Relaxed structures: LiAlSi

The amount of Cd in LiAlSi was varied, by putting it in place of one Al atom in cells of 48, 24 and 12 atoms. In each cell the atoms and the lattice relaxed.

LiAlSi (P4/nmm), relaxed in PBE (CP2K):
{"group": "P4/nmm", "origin": 2, "cell": {"a": 3.998, "c": 6.668}, "sites": [["Al", "2a", 0.25, 0.75, 0], ["Li", "2c", 0.25, 0.25, 0.3649], ["Si", "2c", 0.25, 0.25, 0.763]]}

Cd substituting for Al in LiAlSi (P4/nmm), 6.25% Cd, relaxed in r2SCAN (our DFT code):
{"group": "I-42m", "cell": {"a": 11.31, "c": 13.428}, "sites": [["Al", "2b", 0, 0, 0.5], ["Al", "4c", 0, 0.5, 0], ["Al", "8f", 0, 0.251, 0], ["Al", "8g", 0, 0.249, 0.5], ["Al", "8i", 0.2486, 0.2486, 0.5002], ["Cd", "2a", 0, 0, 0], ["Li", "8i", 0.1208, 0.1208, 0.8188], ["Li", "8i", 0.1272, 0.1272, 0.3185], ["Li", "16j", 0.1248, 0.3737, 0.6831], ["Si", "8i", 0.1234, 0.1234, 0.6178], ["Si", "8i", 0.1334, 0.1334, 0.1212], ["Si", "16j", 0.1247, 0.3744, 0.3829]]}

Cd substituting for Al in LiAlSi (P4/nmm), 6.25% Cd, relaxed in PBEsol (our DFT code):
{"group": "I-42m", "cell": {"a": 11.24, "c": 13.325}, "sites": [["Al", "2b", 0, 0, 0.5], ["Al", "4c", 0, 0.5, 0], ["Al", "8f", 0, 0.2508, 0], ["Al", "8g", 0, 0.249, 0.5], ["Al", "8i", 0.2487, 0.2487, 0.4998], ["Cd", "2a", 0, 0, 0], ["Li", "8i", 0.1208, 0.1208, 0.8207], ["Li", "8i", 0.1266, 0.1266, 0.3203], ["Li", "16j", 0.1235, 0.3746, 0.6812], ["Si", "8i", 0.1237, 0.1237, 0.6203], ["Si", "8i", 0.1337, 0.1337, 0.1234], ["Si", "16j", 0.1249, 0.3743, 0.3804]]}

Cd substituting for Al in LiAlSi (P4/nmm), 12.5% Cd, relaxed in r2SCAN (our DFT code):
{"group": "I-4m2", "cell": {"a": 8.004, "c": 13.498}, "sites": [["Al", "2b", 0, 0, 0.5], ["Al", "4f", 0, 0.5, 0.0032], ["Al", "8g", 0.2493, 0.2493, 0.5], ["Cd", "2a", 0, 0, 0], ["Li", "8i", 0, 0.2417, 0.182], ["Li", "8i", 0, 0.2555, 0.6829], ["Si", "8i", 0, 0.2489, 0.382], ["Si", "8i", 0, 0.2644, 0.8798]]}

Cd substituting for Al in LiAlSi (P4/nmm), 12.5% Cd, relaxed in PBEsol (our DFT code):
{"group": "I-4m2", "cell": {"a": 7.946, "c": 13.396}, "sites": [["Al", "2b", 0, 0, 0.5], ["Al", "4f", 0, 0.5, 0.0031], ["Al", "8g", 0.2497, 0.2497, 0.5], ["Cd", "2a", 0, 0, 0], ["Li", "8i", 0, 0.2406, 0.18], ["Li", "8i", 0, 0.2517, 0.6811], ["Si", "8i", 0, 0.2494, 0.3795], ["Si", "8i", 0, 0.2651, 0.8772]]}

Cd substituting for Al in LiAlSi (P4/nmm), 25% Cd, relaxed in r2SCAN (our DFT code):
{"group": "I-42m", "cell": {"a": 5.676, "c": 13.582}, "sites": [["Al", "2b", 0, 0, 0.5], ["Al", "4c", 0, 0.5, 0], ["Cd", "2a", 0, 0, 0], ["Li", "8i", 0.2408, 0.2408, 0.182], ["Si", "8i", 0.2358, 0.2358, 0.3787]]}

Cd substituting for Al in LiAlSi (P4/nmm), 25% Cd, relaxed in PBEsol (our DFT code):
{"group": "I-42m", "cell": {"a": 5.63, "c": 13.476}, "sites": [["Al", "2b", 0, 0, 0.5], ["Al", "4c", 0, 0.5, 0], ["Cd", "2a", 0, 0, 0], ["Li", "8i", 0.238, 0.238, 0.18], ["Si", "8i", 0.2352, 0.2352, 0.3761]]}

Cd substituting for Al in LiAlSi (P4/nmm), 25% Cd, relaxed in PBE (CP2K):
{"group": "I-42m", "cell": {"a": 5.689, "c": 13.583}, "sites": [["Al", "2b", 0, 0, 0.5], ["Al", "4c", 0, 0.5, 0], ["Cd", "2a", 0, 0, 0], ["Li", "8i", 0.2405, 0.2405, 0.1826], ["Si", "8i", 0.234, 0.234, 0.3773]]}
